Relaxed structures: Te4O9

In Te4O9, one Te atom in 8 (6-fold site) was replaced by As, I or Bi. All runs used one cell of 26 atoms, in which the atoms and the lattice relaxed.

As substituting for Te (6-fold site) in Te4O9 (R-3), 1 in 8, spin-polarized, relaxed in r2SCAN+D3(BJ) (VASP):
{"group": "R3", "cell": {"a": 9.233, "c": 14.182}, "sites": [["As", "3a", 0, 0, 0.1844], ["O", "9b", 0.0224, 0.1688, 0.2598], ["O", "9b", 0.0258, 0.7788, 0.5431], ["O", "9b", 0.0319, 0.1814, 0.9033], ["O", "9b", 0.0969, 0.3965, 0.1148], ["O", "9b", 0.1731, 0.1568, 0.7403], ["O", "9b", 0.1772, 0.1363, 0.1062], ["Te", "3a", 0, 0, 0.821], ["Te", "9b", 0.0078, 0.2784, 0.5802], ["Te", "9b", 0.0674, 0.6988, 0.0838]]}

As substituting for Te (6-fold site) in Te4O9 (R-3), 1 in 8, spin-polarized, relaxed in rev-vdW-DF2 (VASP) (doubtful):
{"group": "R3", "cell": {"a": 9.313, "c": 14.08}, "sites": [["As", "3a", 0, 0, 0.185], ["O", "9b", 0.0203, 0.7808, 0.5432], ["O", "9b", 0.0253, 0.1697, 0.2641], ["O", "9b", 0.0339, 0.1834, 0.9062], ["O", "9b", 0.0925, 0.3948, 0.112], ["O", "9b", 0.1745, 0.1558, 0.7376], ["O", "9b", 0.1796, 0.1352, 0.1061], ["Te", "3a", 0, 0, 0.8217], ["Te", "9b", 0.0067, 0.2747, 0.5814], ["Te", "9b", 0.0706, 0.7018, 0.0804]]}

I substituting for Te (6-fold site) in Te4O9 (R-3), 1 in 8, spin-polarized, relaxed in r2SCAN+D3(BJ) (VASP):
{"group": "R3", "cell": {"a": 9.411, "c": 14.473}, "sites": [["I", "3a", 0, 0, 0.1844], ["O", "9b", 0.0148, 0.1707, 0.2607], ["O", "9b", 0.0379, 0.1804, 0.8956], ["O", "9b", 0.0388, 0.7695, 0.5487], ["O", "9b", 0.1116, 0.4117, 0.1258], ["O", "9b", 0.1748, 0.6996, 0.7626], ["O", "9b", 0.1766, 0.1471, 0.7376], ["Te", "3a", 0, 0, 0.8142], ["Te", "9b", 0.0306, 0.2928, 0.5824], ["Te", "9b", 0.0699, 0.6808, 0.087]]}

I substituting for Te (6-fold site) in Te4O9 (R-3), 1 in 8, spin-polarized, relaxed in rev-vdW-DF2 (VASP):
{"group": "R3", "cell": {"a": 9.488, "c": 14.341}, "sites": [["I", "3a", 0, 0, 0.1836], ["O", "9b", 0.0178, 0.1732, 0.2638], ["O", "9b", 0.0356, 0.7658, 0.551], ["O", "9b", 0.0418, 0.1833, 0.8973], ["O", "9b", 0.1121, 0.4169, 0.1244], ["O", "9b", 0.1758, 0.6998, 0.7595], ["O", "9b", 0.1772, 0.1457, 0.7342], ["Te", "3a", 0, 0, 0.8144], ["Te", "9b", 0.0318, 0.2917, 0.5851], ["Te", "9b", 0.0719, 0.681, 0.0853]]}

Bi substituting for Te (6-fold site) in Te4O9 (R-3), 1 in 8, spin-polarized, relaxed in r2SCAN+D3(BJ) (VASP):
{"group": "R3", "cell": {"a": 9.429, "c": 14.421}, "sites": [["Bi", "3a", 0, 0, 0.1795], ["O", "9b", 0.0141, 0.1837, 0.2682], ["O", "9b", 0.0397, 0.7657, 0.5489], ["O", "9b", 0.0402, 0.1806, 0.8935], ["O", "9b", 0.1125, 0.412, 0.1277], ["O", "9b", 0.1727, 0.7006, 0.7582], ["O", "9b", 0.178, 0.1445, 0.7353], ["Te", "3a", 0, 0, 0.8123], ["Te", "9b", 0.0295, 0.2964, 0.5841], ["Te", "9b", 0.0707, 0.6793, 0.0869]]}

Bi substituting for Te (6-fold site) in Te4O9 (R-3), 1 in 8, spin-polarized, relaxed in rev-vdW-DF2 (VASP) (doubtful):
{"group": "R3", "cell": {"a": 9.502, "c": 14.335}, "sites": [["Bi", "3a", 0, 0, 0.1779], ["O", "9b", 0.0169, 0.1846, 0.2703], ["O", "9b", 0.0372, 0.7624, 0.5513], ["O", "9b", 0.0452, 0.1842, 0.8946], ["O", "9b", 0.1137, 0.4176, 0.1273], ["O", "9b", 0.172, 0.7022, 0.755], ["O", "9b", 0.1792, 0.1416, 0.7319], ["Te", "3a", 0, 0, 0.8124], ["Te", "9b", 0.0311, 0.2957, 0.5872], ["Te", "9b", 0.0732, 0.6784, 0.0856]]}
